Crystal record: LuScC3N6 (Cm)

This crystal was modelled from Y2C3N6 (C2/m) by replacing 50% of the Y by Sc in an ordered pattern, then replacing Y by Lu.

VASP relaxed the cell in r2SCAN, with PBE PAW potentials (C, N, Sc_sv, Lu), a 520 eV cutoff, Gaussian smearing of 0.02 eV. That geometry also served for the hybrid HSE06 (VASP). A copy was also relaxed with PBEsol (VASP).

Computing times, on virtual CPUs of a shared Intel Xeon server
Method | k-points | One run
r2SCAN (VASP) | 7×5×7 | 5.9 min on 2 CPUs
PBEsol (VASP) | 7×5×7 | 4.7 min on 1 CPU
mBJ (VASP) | 7×5×7 | 6.5 min on 2 CPUs
TASK (VASP) | 7×5×7 | 36 min on 1 CPU
PBE0 (VASP) | 4×3×4 | 13 min on 16 CPUs
HSE06 (VASP) | 4×3×4 | 14 min on 16 CPUs
HSE06+BSE (VASP) | 7×5×7 | 50 min on 16 CPUs
One run is the wall time to compute the 11-atom cell from scratch, at fixed geometry with those k-points, plus any analysis of its bands, orbitals and charges, which differs between methods. The time of a method with +BSE in its name includes its semilocal bands and screening, but not the run whose gap it borrows.

The formation energy's elemental references include diamond-cubic C. Optical values are for the mean permittivity over polarisations, from direct transitions, broadened by 0.1 eV or more, and lack excitons, local fields and phonons. They have a k-mesh of their own (10×8×10), which can leave them a few per cent off. The onset of absorption is not the band gap. In tests on known crystals, it was typically 23% too low in PBEsol and 8% too low in r2SCAN. For HSE06 they come from the transitions of r2SCAN, all moved by the difference between the direct gaps, which can jump by a few tenths of an eV where that gap changes its k-point or its bands. In tests on transparent crystals, the index at 589 nm was typically 11% too high in PBEsol and 6% too high in r2SCAN, and 3 or 4% off with the hybrid HSE06.

The crystal is monoclinic (Cm). Its primitive cell in extended XYZ format, in Å:
11
Lattice="0 3.6046 0 -0.4969 0 5.0986 6.9137 -1.8023 -0.0131" pbc="T T T"
C 0.051 0 0.01
C 4.066 0 4.606
C 2.301 1.802 0.47
N 0.102 0 1.232
N 6.409 1.802 3.871
N 3.895 0 3.379
N 2.428 1.802 1.71
N 4.693 0 0.707
N 1.728 1.802 4.362
Sc 1.561 0 2.887
Lu 4.85 1.802 2.195

Lu has 7 N at 2.29 to 2.47 Å; Sc has 7 N at 2.21 to 2.39 Å.

Property | r2SCAN | HSE06 | PBEsol
Band gap (eV) | 2.31 | 3.19 | 1.93
Formation energy (eV/atom) | −0.909 | n/a | −0.788
Volume per atom (Å³) | 11.55 | n/a | 11.30
Onset of strong absorption (10 per μm), in eV | 3.51 | n/a | 3.17
Reflectance at 589 nm (%) | 17.4 | 14.8 | 21.5
Refractive index at 589 nm | 2.43 | 2.25 | 2.73

In r2SCAN the gap is indirect; the valence edge is mainly N p; the conduction edge is mainly Sc d. Excitons were added by the Bethe-Salpeter equation (HSE06+BSE, in VASP), on r2SCAN bands moved rigidly to the gap of HSE06. The equation's k-mesh and limited bands can put its refractive index 5% off, or 10% near the absorption edge. HSE06's gap is often 1 to 3 eV too narrow in a wide-gap crystal, and about 1 eV in a thin film, which puts the excitons too low by as much, and an index up to 15% too high. In HSE06+BSE, the mean refractive index at 589 nm is 2.42.

At 0 K, the machine-learned potential PET-OMat-S finds no imaginary vibration in a supercell of 44 atoms.